Relaxed structures: Mg4CoO5

The amount of N in Mg4CoO5 was varied, by putting it in place of one O atom (site 1 of 3) in cells of 30 and 10 atoms. In each cell the atoms and the lattice relaxed.

Mg4CoO5 (R-3m), spin-polarized, relaxed in LDA (CP2K):
{"group": "R-3m", "cell": {"a": 2.949, "c": 36.336}, "sites": [["Co", "3a", 0, 0, 0], ["Mg", "6c", 0, 0, 0.2], ["Mg", "6c", 0, 0, 0.3998], ["O", "3b", 0, 0, 0.5], ["O", "6c", 0, 0, 0.1], ["O", "6c", 0, 0, 0.2993]]}

N substituting for O (site 1 of 3) in Mg4CoO5 (R-3m), 6.67% N, spin-polarized, relaxed in PBEsol (VASP):
30
Lattice="-4.4535 -2.5712 0.0002 4.4536 -2.5715 -0.0001 1.4842 0.8569 12.1621" pbc="T T T"
Co -1.345 -2.491 0.024
Co 1.345 -2.491 0.024
Co 0 -0.161 0.024
O -2.969 -1.714 1.192
N 0 -1.714 1.231
O 2.969 -1.714 1.192
Mg 0 -3.443 2.428
Mg 2.957 -3.421 2.428
Mg 1.497 -0.85 2.427
O -1.495 -2.577 3.657
O 1.494 -2.577 3.657
O 4.453 -2.56 3.657
Mg -2.969 -1.715 4.868
Mg 0 -1.714 4.855
Mg 2.969 -1.714 4.867
O 0 -3.427 6.089
O -1.483 -0.858 6.089
O 1.483 -0.858 6.089
Mg -1.482 -2.57 7.297
Mg 1.484 -2.573 7.296
Mg 4.452 -2.571 7.296
O 1.484 -4.285 8.521
O -0.001 -1.715 8.522
O 2.969 -1.715 8.521
Mg 0 -3.429 9.742
Mg -1.485 -0.857 9.742
Mg 1.484 -0.857 9.711
O -1.475 -2.566 10.915
O 1.484 -2.582 10.915
O 4.444 -2.566 10.915

N substituting for O (site 1 of 3) in Mg4CoO5 (R-3m), 20% N, spin-polarized, relaxed in PBEsol (VASP):
10
Lattice="1.4687 2.5438 0 -1.4687 2.5438 0 0 -1.6959 12.0099" pbc="T T T"
Co 0 0 0.091
N 0 3.392 0.991
Mg 0 1.696 2.354
O 0 0 3.57
Mg 0 3.392 4.797
O 0 1.696 6.011
Mg 0 0 7.24
O 0 3.392 8.453
Mg 0 1.696 9.684
O 0 0 10.853
